Relaxed structures: SnZrGe2Se8

Hydrostatic pressure was applied to SnZrGe2Se8. The atoms and the lattice relaxed at each pressure.

SnZrGe2Se8 (Pmm2), unstable to distortion according to a learned potential, relaxed in PBE+D3(BJ) (GPAW):
{"group": "Pmm2", "cell": {"a": 3.677, "b": 5.307, "c": 14.688}, "sites": [["Ge", "1a", 0, 0, 0.9722], ["Ge", "1d", 0.5, 0.5, 0.2797], ["Se", "1b", 0, 0.5, 0.1633], ["Se", "1b", 0, 0.5, 0.4121], ["Se", "1b", 0, 0.5, 0.674], ["Se", "1b", 0, 0.5, 0.9366], ["Se", "1c", 0.5, 0, 0.0872], ["Se", "1c", 0.5, 0, 0.3113], ["Se", "1c", 0.5, 0, 0.5775], ["Se", "1c", 0.5, 0, 0.8358], ["Sn", "1a", 0, 0, 0.4545], ["Zr", "1d", 0.5, 0.5, 0.7958]]}

SnZrGe2Se8 (Pmm2), at 2 GPa, relaxed in PBE+D3(BJ) (GPAW):
{"group": "Pmm2", "cell": {"a": 3.641, "b": 5.268, "c": 14.18}, "sites": [["Ge", "1a", 0, 0, 0.9705], ["Ge", "1d", 0.5, 0.5, 0.2824], ["Se", "1b", 0, 0.5, 0.1615], ["Se", "1b", 0, 0.5, 0.4208], ["Se", "1b", 0, 0.5, 0.6605], ["Se", "1b", 0, 0.5, 0.9331], ["Se", "1c", 0.5, 0, 0.0901], ["Se", "1c", 0.5, 0, 0.3125], ["Se", "1c", 0.5, 0, 0.5901], ["Se", "1c", 0.5, 0, 0.8302], ["Sn", "1a", 0, 0, 0.4599], ["Zr", "1d", 0.5, 0.5, 0.7885]]}

SnZrGe2Se8 (Pmm2), at 4 GPa, relaxed in PBE+D3(BJ) (GPAW):
{"group": "Pmm2", "cell": {"a": 3.606, "b": 5.216, "c": 13.955}, "sites": [["Ge", "1a", 0, 0, 0.9708], ["Ge", "1d", 0.5, 0.5, 0.2821], ["Se", "1b", 0, 0.5, 0.1592], ["Se", "1b", 0, 0.5, 0.4235], ["Se", "1b", 0, 0.5, 0.6533], ["Se", "1b", 0, 0.5, 0.9316], ["Se", "1c", 0.5, 0, 0.0925], ["Se", "1c", 0.5, 0, 0.3128], ["Se", "1c", 0.5, 0, 0.5976], ["Se", "1c", 0.5, 0, 0.8295], ["Sn", "1a", 0, 0, 0.4627], ["Zr", "1d", 0.5, 0.5, 0.7843]]}

SnZrGe2Se8 (Pmm2), at 8 GPa, relaxed in PBE+D3(BJ) (GPAW):
{"group": "Pmm2", "cell": {"a": 3.54, "b": 5.127, "c": 13.717}, "sites": [["Ge", "1a", 0, 0, 0.9717], ["Ge", "1d", 0.5, 0.5, 0.2807], ["Se", "1b", 0, 0.5, 0.1554], ["Se", "1b", 0, 0.5, 0.4244], ["Se", "1b", 0, 0.5, 0.6462], ["Se", "1b", 0, 0.5, 0.9307], ["Se", "1c", 0.5, 0, 0.0957], ["Se", "1c", 0.5, 0, 0.3123], ["Se", "1c", 0.5, 0, 0.6065], ["Se", "1c", 0.5, 0, 0.8305], ["Sn", "1a", 0, 0, 0.4658], ["Zr", "1d", 0.5, 0.5, 0.7801]]}
